Relaxed structures: Zn2SnGeP4

In Zn2SnGeP4, one Zn atom in 10 (site 2 of 2) was replaced by Cd or In. All runs used one cell of 40 atoms, in which the atoms and the lattice relaxed.

Zn2SnGeP4 (I-4), relaxed in r2SCAN+SOC:
{"group": "I-4", "cell": {"a": 5.547, "c": 11.037}, "sites": [["Ge", "2c", 0, 0.5, 0.25], ["P", "8g", 0.235, 0.7584, 0.1305], ["Sn", "2b", 0, 0, 0.5], ["Zn", "2a", 0, 0, 0], ["Zn", "2d", 0, 0.5, 0.75]]}

Zn2SnGeP4 (I-4), relaxed in PBE0-1/3:
{"group": "I-4", "cell": {"a": 5.556, "c": 11.015}, "sites": [["Ge", "2c", 0, 0.5, 0.25], ["P", "8g", 0.2353, 0.7536, 0.1304], ["Sn", "2b", 0, 0, 0.5], ["Zn", "2a", 0, 0, 0], ["Zn", "2d", 0, 0.5, 0.75]]}

Cd substituting for Zn (site 2 of 2) in Zn2SnGeP4 (I-4), 1 in 10, relaxed in r2SCAN:
{"group": "I-4", "cell": {"a": 12.47, "c": 11.055}, "sites": [["Cd", "2b", 0, 0, 0.5], ["Ge", "2a", 0, 0, 0], ["Ge", "8g", 0.0988, 0.3031, 0.4995], ["P", "8g", 0.0427, 0.1497, 0.8803], ["P", "8g", 0.0472, 0.6423, 0.1182], ["P", "8g", 0.0511, 0.6575, 0.62], ["P", "8g", 0.0607, 0.1588, 0.3732], ["P", "8g", 0.2423, 0.7483, 0.8823], ["Sn", "2d", 0, 0.5, 0.75], ["Sn", "8g", 0.1009, 0.7982, 0.2484], ["Zn", "2c", 0, 0.5, 0.25], ["Zn", "8g", 0.1005, 0.7979, 0.7527], ["Zn", "8g", 0.1014, 0.2988, 0.9994]]}

Cd substituting for Zn (site 2 of 2) in Zn2SnGeP4 (I-4), 1 in 10, relaxed in PBEsol:
{"group": "I-4", "cell": {"a": 12.407, "c": 11.023}, "sites": [["Cd", "2b", 0, 0, 0.5], ["Ge", "2a", 0, 0, 0], ["Ge", "8g", 0.0987, 0.3031, 0.4994], ["P", "8g", 0.0422, 0.1509, 0.8804], ["P", "8g", 0.0461, 0.6418, 0.1182], ["P", "8g", 0.0523, 0.658, 0.62], ["P", "8g", 0.0611, 0.1575, 0.3732], ["P", "8g", 0.2419, 0.7494, 0.8824], ["Sn", "2d", 0, 0.5, 0.75], ["Sn", "8g", 0.101, 0.7983, 0.2483], ["Zn", "2c", 0, 0.5, 0.25], ["Zn", "8g", 0.1005, 0.7978, 0.7528], ["Zn", "8g", 0.1014, 0.2988, 0.9994]]}

Cd substituting for Zn (site 2 of 2) in Zn2SnGeP4 (I-4), 1 in 10, relaxed in HSE06:
{"group": "I-4", "cell": {"a": 12.517, "c": 11.068}, "sites": [["Cd", "2b", 0, 0, 0.5], ["Ge", "2a", 0, 0, 0], ["Ge", "8g", 0.099, 0.3028, 0.4996], ["P", "8g", 0.0436, 0.1484, 0.8802], ["P", "8g", 0.0488, 0.6431, 0.1183], ["P", "8g", 0.0497, 0.6567, 0.6201], ["P", "8g", 0.0596, 0.1593, 0.3737], ["P", "8g", 0.2432, 0.7472, 0.8819], ["Sn", "2d", 0, 0.5, 0.75], ["Sn", "8g", 0.1008, 0.7983, 0.2485], ["Zn", "2c", 0, 0.5, 0.25], ["Zn", "8g", 0.1005, 0.7982, 0.7525], ["Zn", "8g", 0.1013, 0.2989, 0.9994]]}

Cd substituting for Zn (site 2 of 2) in Zn2SnGeP4 (I-4), 1 in 10, relaxed in PBE0-1/3:
{"group": "I-4", "cell": {"a": 12.484, "c": 11.028}, "sites": [["Cd", "2b", 0, 0, 0.5], ["Ge", "2a", 0, 0, 0], ["Ge", "8g", 0.099, 0.3028, 0.4997], ["P", "8g", 0.0438, 0.1479, 0.8801], ["P", "8g", 0.0492, 0.6564, 0.6201], ["P", "8g", 0.0493, 0.6434, 0.1183], ["P", "8g", 0.0592, 0.1596, 0.3738], ["P", "8g", 0.2435, 0.7467, 0.8819], ["Sn", "2d", 0, 0.5, 0.75], ["Sn", "8g", 0.1008, 0.7983, 0.2485], ["Zn", "2c", 0, 0.5, 0.25], ["Zn", "8g", 0.1004, 0.7982, 0.7524], ["Zn", "8g", 0.1013, 0.2989, 0.9994]]}

In substituting for Zn (site 2 of 2) in Zn2SnGeP4 (I-4), 1 in 10, relaxed in r2SCAN:
{"group": "I-4", "cell": {"a": 12.48, "c": 11.114}, "sites": [["Ge", "2a", 0, 0, 0], ["Ge", "8g", 0.0996, 0.3038, 0.5017], ["In", "2b", 0, 0, 0.5], ["P", "8g", 0.0425, 0.1507, 0.8812], ["P", "8g", 0.0473, 0.642, 0.1188], ["P", "8g", 0.0519, 0.6571, 0.62], ["P", "8g", 0.0602, 0.1587, 0.3722], ["P", "8g", 0.2425, 0.7502, 0.8816], ["Sn", "2d", 0, 0.5, 0.75], ["Sn", "8g", 0.1031, 0.7984, 0.2465], ["Zn", "2c", 0, 0.5, 0.25], ["Zn", "8g", 0.0992, 0.797, 0.7531], ["Zn", "8g", 0.1006, 0.2994, 0.9998]]}

In substituting for Zn (site 2 of 2) in Zn2SnGeP4 (I-4), 1 in 10, relaxed in PBEsol:
{"group": "I-4", "cell": {"a": 12.422, "c": 11.079}, "sites": [["Ge", "2a", 0, 0, 0], ["Ge", "8g", 0.0995, 0.3039, 0.5018], ["In", "2b", 0, 0, 0.5], ["P", "8g", 0.042, 0.1518, 0.8813], ["P", "8g", 0.0462, 0.6415, 0.1188], ["P", "8g", 0.053, 0.6575, 0.62], ["P", "8g", 0.0609, 0.1582, 0.3718], ["P", "8g", 0.242, 0.7512, 0.8817], ["Sn", "2d", 0, 0.5, 0.75], ["Sn", "8g", 0.1032, 0.7983, 0.2465], ["Zn", "2c", 0, 0.5, 0.25], ["Zn", "8g", 0.0991, 0.7969, 0.753], ["Zn", "8g", 0.1006, 0.2993, 0.9999]]}

In substituting for Zn (site 2 of 2) in Zn2SnGeP4 (I-4), 1 in 10, relaxed in r2SCAN+SOC:
{"group": "I-4", "cell": {"a": 12.477, "c": 11.113}, "sites": [["Ge", "2a", 0, 0, 0], ["Ge", "8g", 0.0996, 0.3037, 0.5017], ["In", "2b", 0, 0, 0.5], ["P", "8g", 0.0425, 0.1507, 0.8812], ["P", "8g", 0.0473, 0.642, 0.1188], ["P", "8g", 0.0519, 0.657, 0.62], ["P", "8g", 0.0601, 0.1587, 0.3722], ["P", "8g", 0.2425, 0.7502, 0.8816], ["Sn", "2d", 0, 0.5, 0.75], ["Sn", "8g", 0.103, 0.7984, 0.2466], ["Zn", "2c", 0, 0.5, 0.25], ["Zn", "8g", 0.0992, 0.797, 0.753], ["Zn", "8g", 0.1006, 0.2994, 0.9998]]}
